Crystal record: La2Ni3Ge (R-3m)

La2Ni3Ge was modelled from La2Rh3Ge (R-3m) by replacing Rh by Ni.

Method
Our DFT code relaxed the cell in r2SCAN, with our DFT code's soft PAW datasets, plane waves to 500 eV, Gaussian smearing of 0.1 eV. A copy was also relaxed with the hybrid HSE06 (our DFT code) and PBEsol (our DFT code).

Computing times, on virtual CPUs of a shared Intel Xeon server
Method | k-points | One run
r2SCAN (our DFT code) | 8×8×8 | 60 s on 1 CPU
PBEsol (our DFT code) | 8×8×8 | 55 s on 1 CPU
rSCAN (VASP) | 8×8×8 | not given
HSE06 (our DFT code) | 7×7×7 | 66 s on 4 CPUs
RPA@r2SCAN (VASP) | n/a | not given
PBEsol+DMFT (w2dynamics) | 8×8×8 | not given
One run is the wall time to compute the 6-atom cell from scratch, at fixed geometry with those k-points, plus any analysis of its bands, orbitals and charges, which differs between methods. The RPA's time for a cell covers about twenty starts of its program, on the primitive cell and several k-meshes, which count as one run. DMFT's k-points and times are for primitive cells, which can have fewer atoms, and one run covers its bands and all the iterations of its loop.

The properties listed below are for a state with no moment on Ni. HSE06 tends to make a metal's bands too wide and its moments too large, so a GGA is often nearer to measurement. The density of states is a broadened average over interpolated bands, and can be 20% or more from the value at the Fermi level itself.

Structure
The crystal is trigonal (R-3m). Its primitive cell in POSCAR format:
La2Ni3Ge
1.0
-2.7156 -1.5679 4.0954
2.7156 -1.5679 4.0954
0 3.1357 4.0954
Ge Ni La
1 3 2
Direct
0 0 0
0 0 0.5
0.5 0 0
0 0.5 0
0.3772 0.3772 0.3772
0.6228 0.6228 0.6228

Properties
Property | Method and value
Formation energy (eV/atom) | r2SCAN gives −0.377, HSE06 gives −0.387, PBEsol gives −0.440
Volume per atom (Å³) | r2SCAN gives 17.44, HSE06 gives 17.61, PBEsol gives 16.86
Bulk modulus (GPa) | PBEsol gives 112
Density of states at E_F (states/eV per atom) | r2SCAN gives 0.80, HSE06 gives 0.53, PBEsol gives 0.83
Shear modulus (GPa) | PBEsol gives 25
Debye temperature from elasticity (K) | PBEsol gives 224

It has no band gap in r2SCAN, and the states at the Fermi level are mainly Ni d and La d. It has none in HSE06 either. Dynamical mean-field theory (PBEsol+DMFT in w2dynamics; U = 8.5 eV and J = 0.93 eV on Ni d; no 4f states) describes the paramagnet at 600 K. Such results depend on U and J. The paramagnet is a Fermi liquid. It has a mass enhancement of 1.3 and no large unscreened d moment.

Stability
At 0 K, r2SCAN finds no imaginary vibration at the zone centre, though the machine-learned potential PET-OMat-S finds a vibration that is very soft or unstable. The RPA's numerical error is about 5 meV per atom in a crystal with a clear gap and 15 in one without, or at times three times that, so it doesn't resolve smaller differences. Its formation energies count from magnetic elements whose own energies can be 0.1 to 0.2 eV per atom off. In RPA@r2SCAN (VASP), at the r2SCAN geometry, this crystal's formation energy from the elements is −0.341 eV/atom.